Gd4CuCoO8 (Cmmm)

The starting structure is that of LiLa4CoO8 (Cmmm), with La replaced by Gd, and Li replaced by Cu.

Method
VASP relaxed the atoms and the lattice in PBE+U, with PBE PAW potentials (O, Co, Cu, Gd), a 520 eV cutoff, Gaussian smearing of 0.05 eV, U = 3.32 eV on Co d, U = 6 eV on Gd f and 5×5×4 k-points along the computed cell's own vectors. The spins are collinear and spin–orbit coupling is left out, so no moment has an orbital part. An atom's moment is the part within a sphere round it, so the atoms' moments needn't add up to the cell's. In a test, such moments on V to Ni lay typically 0.2 to 0.4 μB from measured ordered moments. In a test, a search of spin orders like the one below ended with antiparallel spins for three in four known antiferromagnets, and with parallel ones for seven in eight ferromagnets.

Computing times, on virtual CPUs of a shared Intel Xeon server
Method | k-points | Work | Runs | Total CPU time
PBE+U (VASP) | 5×5×4 | 1 cell of 14 atoms, relaxed | 15 | 110 h
A total includes any relaxation, mostly from another method's geometry, and further runs for band edges, spin states, other properties or references, whose cells and meshes can differ.

A machine-learned potential finds that the relaxed structure, once disturbed, distorts and gains about 53 meV per atom or more. The PBE+U formation energy is against the pure elements, each relaxed by the same method but with no U on Co. It includes the fitted corrections of Wang et al. (2021) that the Materials Project uses: −0.687 eV for each O and −1.638 eV for each Co. In a test on known compounds, such values lay typically 0.05 eV per atom from measured enthalpies, and over 0.18 in one case of ten. It doesn't show whether the crystal is stable against other compounds.

Results
Net spin moment of the 14-atom cell: PBE+U gives 30.00 μB
Formation energy: PBE+U gives −2.895 eV/atom
Volume: PBE+U gives 12.67 Å³ per atom

In PBE+U the state given has antiparallel spins that don't cancel, and a gap at the computed k-points. Its spins started with sizes of 4 μB on Co, 1 μB on Cu and 7 μB on Gd. The crystal was first relaxed from a start with parallel spins, and one other pattern of signs was then tried at that geometry. The first state is the one given. The other had antiparallel spins that cancel, and lay 1 meV per atom of Co, Cu or Gd above it. So small a difference leaves the true order open. The same was done from low starting moments on Co, which ended 28 meV per atom higher, with up to 0.8 μB on Co. The relaxation kept the symmetry of the atoms and their starting spins. Any distortions of under 0.02 Å were then averaged out.

Structure
The crystal is orthorhombic (Cmmm). Its 14-atom cell in extended XYZ format, in Å:
14
Lattice="2.6695 -6.218 0 2.6695 6.218 0 0 0 5.3436" pbc="T T T"
O 2.67 -2.342 2.672
O 2.67 2.342 2.672
O 2.67 -3.967 0
O 2.67 3.967 0
O 3.994 0 1.332
O 1.345 0 1.332
O 1.345 0 4.012
O 3.994 0 4.012
Co 0 0 0
Cu 2.67 0 2.672
Gd 2.67 1.721 0
Gd 2.67 -1.721 0
Gd 2.67 4.521 2.672
Gd 2.67 -4.521 2.672

Spin moments in μB, in the same order of atoms:
PBE+U: −0.03 −0.03 0.00 0.00 −0.04 −0.04 −0.04 −0.04 2.44 −0.46 6.85 6.85 6.84 6.84